Relaxed structures: ZrSi5C6

One point defect at a time was put into ZrSi5C6: Si-on-C antisite (site 2 of 4); C vacancy (site 4 of 4); Si vacancy (site 3 of 3). The perfect cell has 24 atoms. Its lattice was held, and the atoms relaxed.

A neutral Si-on-C antisite (site 2 of 4) in ZrSi5C6 (R3), 24-atom cell, relaxed in PBE (GPAW):
24
Lattice="2.7902 4.8327 0 2.7902 -4.8327 0 0 -3.2218 -10.1234" pbc="T T T"
Zr 2.79 -4.833 -9.989
C 3.85 -3.017 -9.562
C 1.043 -1.826 -9.562
C 3.478 0.01 -9.562
Si 3.859 -3.36 -7.703
Si 0.741 -1.662 -7.703
Si 3.77 0.19 -7.703
C 2.79 -4.833 -7.116
C 2.79 1.611 -7.06
Si 2.79 -1.611 -6.92
Si 2.79 -4.833 -5.082
Zr 2.79 1.611 -4.885
Si 2.79 -1.611 -4.726
C 3.493 -3.274 -4.345
C 0.998 -1.388 -4.345
C 3.879 -0.17 -4.345
Si 3.67 -3.258 -2.487
Si 0.924 -1.55 -2.487
Si 3.776 -0.025 -2.487
C 2.79 -1.611 -2.008
C 2.79 1.611 -1.986
C 2.79 -4.833 -1.881
Si 2.79 -4.833 -0.035
Si 2.79 1.611 -0.032

A neutral C vacancy (site 4 of 4) in ZrSi5C6 (R3), 24-atom cell, relaxed in PBE (GPAW):
23
Lattice="2.7902 4.8327 0 2.7902 -4.8327 0 0 -3.2218 -10.1234" pbc="T T T"
Si 2.79 -1.611 -9.975
Zr 2.79 -4.833 -9.824
C 3.876 -2.975 -9.481
C 1.066 -1.869 -9.481
C 3.428 0.011 -9.481
Si 3.794 -3.145 -7.564
Si 0.959 -1.714 -7.564
Si 3.617 0.026 -7.564
C 2.79 -4.833 -7.165
C 2.79 -1.611 -6.994
C 2.79 1.611 -6.92
Si 2.79 -4.833 -5.199
Si 2.79 -1.611 -5.119
C 3.349 -3.235 -4.494
C 1.104 -1.282 -4.494
C 3.918 -0.315 -4.494
Zr 2.79 1.611 -4.524
Si 3.436 -3.22 -2.642
Si 1.074 -1.366 -2.642
Si 3.861 -0.247 -2.642
C 2.79 -4.833 -1.89
C 2.79 -1.611 -1.909
Si 2.79 -4.833 -0.015

A neutral Si vacancy (site 3 of 3) in ZrSi5C6 (R3), 24-atom cell, spin-polarized, relaxed in PBE (GPAW):
23
Lattice="2.7902 4.8327 0 2.7902 -4.8327 0 0 -3.2218 -10.1234" pbc="T T T"
Zr 2.79 -4.833 -9.859
C 3.757 -2.956 -9.462
C 1.142 -1.776 -9.462
C 3.471 -0.101 -9.462
Si 3.764 -3.14 -7.588
Si 0.979 -1.69 -7.588
Si 3.627 -0.003 -7.588
C 2.79 -4.833 -7.106
C 2.79 1.611 -7.004
C 2.79 -1.611 -6.927
Si 2.79 -4.833 -5.11
Si 2.79 -1.611 -5.039
Zr 2.79 1.611 -4.782
C 3.442 -3.232 -4.428
C 1.06 -1.365 -4.428
C 3.868 -0.236 -4.428
Si 3.628 -3.22 -2.518
Si 0.978 -1.532 -2.518
Si 3.765 -0.081 -2.518
C 2.79 1.611 -2.082
C 2.79 -4.833 -2.04
C 2.79 -1.611 -1.945
Si 2.79 1.611 -0.144
